Relaxed structures: TaMoS4

In TaMoS4, a fraction x of the Ta atoms was replaced by W. Every composition used one cell of 12 atoms with 2 of these sites, and the atoms and the lattice relaxed.

TaMoS4 (Amm2), relaxed in r2SCAN+D3(BJ) (VASP):
{"group": "Amm2", "cell": {"a": 12.262, "b": 3.248, "c": 5.625}, "sites": [["Mo", "2a", 0, 0, 0.6666], ["S", "4c", 0.1246, 0, 0.3333], ["S", "4c", 0.3715, 0, 0.6666], ["Ta", "2b", 0.5, 0, 0.3335]]}

TaMoS4 (Amm2), relaxed in rev-vdW-DF2 (VASP):
{"group": "Amm2", "cell": {"a": 12.244, "b": 3.245, "c": 5.62}, "sites": [["Mo", "2a", 0, 0, 0.6665], ["S", "4c", 0.1259, 0, 0.3331], ["S", "4c", 0.3699, 0, 0.6668], ["Ta", "2b", 0.5, 0, 0.3336]]}

TaMo2WS8 (Imm2), relaxed in rev-vdW-DF2 (VASP):
{"group": "Imm2", "cell": {"a": 3.209, "b": 24.436, "c": 5.565}, "sites": [["Mo", "4d", 0, 0.25, 0.3334], ["S", "4d", 0, 0.0652, 0.3369], ["S", "4d", 0, 0.1864, 0.6666], ["S", "4d", 0, 0.3135, 0.6668], ["S", "4d", 0, 0.4359, 0.3293], ["Ta", "2b", 0, 0.5, 0.6697], ["W", "2a", 0, 0, 0.6643]]}

MoWS4 (P-6m2), relaxed in r2SCAN+D3(BJ) (VASP):
{"group": "P-6m2", "cell": {"a": 3.169, "c": 12.357}, "sites": [["Mo", "1d", "1/3", "2/3", 0.5], ["S", "2h", "1/3", "2/3", 0.1263], ["S", "2i", "2/3", "1/3", 0.3743], ["W", "1e", "2/3", "1/3", 0]]}
